Relaxed structures: CuP4

The outermost plane of P on both faces of a (010) film of CuP4 was replaced by As or Sb. The film has 15 atoms in its cell. They relaxed, at the in-plane lattice that an earlier step gave it.

A (010) film of CuP4, about 7 Å thick, relaxed in PBEsol:
15
Lattice="6.9507 0.0008 0 -0.7473 4.7854 0 0 0 19.7395" pbc="T T F"
P 6.046 3.597 6.65
P 1.283 0.595 6.677
P 0.042 1.935 7.913
Cu 3.188 0.214 7.988
P 4.596 4.08 8.337
P 1.054 3.574 9.044
P 3.894 2.074 9.112
Cu 0 0 9.87
P 2.309 2.712 10.628
P 5.149 1.212 10.695
P 1.607 0.706 11.402
P 6.161 2.851 11.827
Cu 3.015 4.572 11.752
P 0.157 1.189 13.09
P 4.92 4.191 13.062

A (010) film of CuP4, about 7 Å thick, with As for the outermost P, relaxed in PBEsol:
15
Lattice="6.9507 0.0008 0 -0.7473 4.7854 0 0 0 19.4398" pbc="T T F"
As 1.391 0.605 6.351
As 5.968 3.401 6.406
Cu 3.253 0.174 7.839
P 0.116 1.852 7.833
P 4.577 4.024 8.225
P 1.056 3.581 8.869
P 3.882 2.044 8.974
Cu 0 0 9.72
P 2.322 2.742 10.466
P 5.147 1.205 10.571
P 1.627 0.762 11.215
P 6.087 2.934 11.607
Cu 2.951 4.612 11.601
As 0.236 1.385 13.034
As 4.812 4.182 13.089

A (010) film of CuP4, about 7 Å thick, with Sb for the outermost P, relaxed in PBEsol:
15
Lattice="6.9507 0.0008 0 -0.7473 4.7854 0 0 0 19.4398" pbc="T T F"
Sb 1.56 0.656 6.093
Sb 5.887 3.147 6.207
Cu 3.334 0.132 7.844
P 0.203 1.77 7.921
P 4.567 3.962 8.246
P 1.055 3.597 8.845
P 3.863 2.014 8.989
Cu 0 0 9.72
P 2.34 2.772 10.451
P 5.149 1.19 10.595
P 1.637 0.824 11.194
P 6 3.016 11.519
Cu 2.869 4.654 11.596
Sb 0.316 1.64 13.233
Sb 4.643 4.131 13.347
